BiSbAs2SeTe5 (Cm)

This crystal was built from BiSb3SeTe5 (Cm; itself made from Sb2Te3 by substitution) by replacing 66.7% of the Sb by As in an ordered pattern.

VASP relaxed the cell in PBE+D3(BJ), with PBE PAW potentials (As, Se, Sb, Te, Bi_d), a 450 eV cutoff, Gaussian smearing of 0.02 eV. A copy was also relaxed with the machine-learned potential PET-MAD-S 1.6+D3(BJ).

Computing times, on virtual CPUs of a shared server
Method | k-points | One run
PBE+D3(BJ) (VASP) | 6×4×6 | not given
HSE06@PBE (GPAW) | 3×2×3 | 3.5 min on 2 CPUs
PET-MAD-S 1.6+D3(BJ) | n/a | under 1 s on 1 CPU
One run is the wall time to compute the 10-atom cell from scratch, at fixed geometry with those k-points, plus any analysis of its bands, orbitals and charges, which differs between methods.

Monoclinic, Cm (No. 8), with a = 19.843 Å, b = 4.147 Å, c = 7.192 Å, β = 96.2°
Se 2a (0.3294, 0, 0.136)
As 2a (0.9067, 0, 0.305), 2a (0.1063, 0, 0.694)
Sb 2a (0.3927, 0, 0.816)
Te 2a (0.1856, 0, 0.403), 2a (0.9954, 0, 0.987), 2a (0.6834, 0, 0.872), 2a (0.8152, 0, 0.584), 2a (0.4935, 0, 0.503)
Bi 2a (0.5918, 0, 0.200)

Bi has 6 Te at 3.05 to 3.13 Å; Sb has 1 Se at 2.74 and 5 Te at 2.98 to 3.17 Å.

Formation energy (eV/atom): PBE+D3(BJ) gives −0.070, PET-MAD-S 1.6+D3(BJ) gives −0.089
Volume per atom (Å³): PBE+D3(BJ) gives 29.42, PET-MAD-S 1.6+D3(BJ) gives 30.56

At 0 K, PET-MAD-S 1.6+D3(BJ) finds it unstable, with imaginary vibration at the zone centre (down to 49i cm⁻¹). Its PBE+D3(BJ) energy of mixing from BiSb3SeTe5 and BiAs3SeTe5 in the Cm structure is +18 meV/atom.